Relaxed structures: Hf3Se5Te

In Hf3Se5Te, every Hf atom was replaced by Ti or Zr. Each began in the structure of Hf3Se5Te, and the atoms and the lattice relaxed within its symmetry.

Ti3Se5Te (P3m1), relaxed in PBE+D3(BJ) (GPAW):
{"group": "P3m1", "cell": {"a": 3.512, "c": 17.886}, "sites": [["Se", "1a", 0, 0, 0.4259], ["Se", "1a", 0, 0, 0.7514], ["Se", "1c", "2/3", "1/3", 0.2534], ["Se", "1c", "2/3", "1/3", 0.5791], ["Se", "1c", "2/3", "1/3", 0.905], ["Te", "1a", 0, 0, 0.0924], ["Ti", "1b", "1/3", "2/3", 0.3397], ["Ti", "1b", "1/3", "2/3", 0.6651], ["Ti", "1b", "1/3", "2/3", 0.988]]}

Zr3Se5Te (P3m1), relaxed in PBE+D3(BJ) (GPAW):
{"group": "P3m1", "cell": {"a": 3.742, "c": 18.41}, "sites": [["Se", "1a", 0, 0, 0.4252], ["Se", "1a", 0, 0, 0.7518], ["Se", "1c", "2/3", "1/3", 0.2519], ["Se", "1c", "2/3", "1/3", 0.5788], ["Se", "1c", "2/3", "1/3", 0.9051], ["Te", "1a", 0, 0, 0.094], ["Zr", "1b", "1/3", "2/3", 0.3388], ["Zr", "1b", "1/3", "2/3", 0.6652], ["Zr", "1b", "1/3", "2/3", 0.9891]]}

Ti3Se5Te (P3m1), held on the lattice of Hf3Se5Te, relaxed in r2SCAN+D3(BJ) (VASP):
{"group": "P3m1", "cell": {"a": 3.775, "c": 18.944}, "sites": [["Se", "1a", 0, 0, 0.4171], ["Se", "1a", 0, 0, 0.7414], ["Se", "1c", "2/3", "1/3", 0.2658], ["Se", "1c", "2/3", "1/3", 0.5902], ["Se", "1c", "2/3", "1/3", 0.9143], ["Te", "1a", 0, 0, 0.0793], ["Ti", "1b", "1/3", "2/3", 0.3416], ["Ti", "1b", "1/3", "2/3", 0.6655], ["Ti", "1b", "1/3", "2/3", 0.9848]]}

Ti3Se5Te (P3m1), held on the lattice of Hf3Se5Te, relaxed in PBE+D3(BJ) (GPAW):
{"group": "P3m1", "cell": {"a": 3.734, "c": 18.58}, "sites": [["Se", "1a", 0, 0, 0.4175], ["Se", "1a", 0, 0, 0.7443], ["Se", "1c", "2/3", "1/3", 0.2596], ["Se", "1c", "2/3", "1/3", 0.5864], ["Se", "1c", "2/3", "1/3", 0.9143], ["Te", "1a", 0, 0, 0.0858], ["Ti", "1b", "1/3", "2/3", 0.3387], ["Ti", "1b", "1/3", "2/3", 0.6651], ["Ti", "1b", "1/3", "2/3", 0.9882]]}
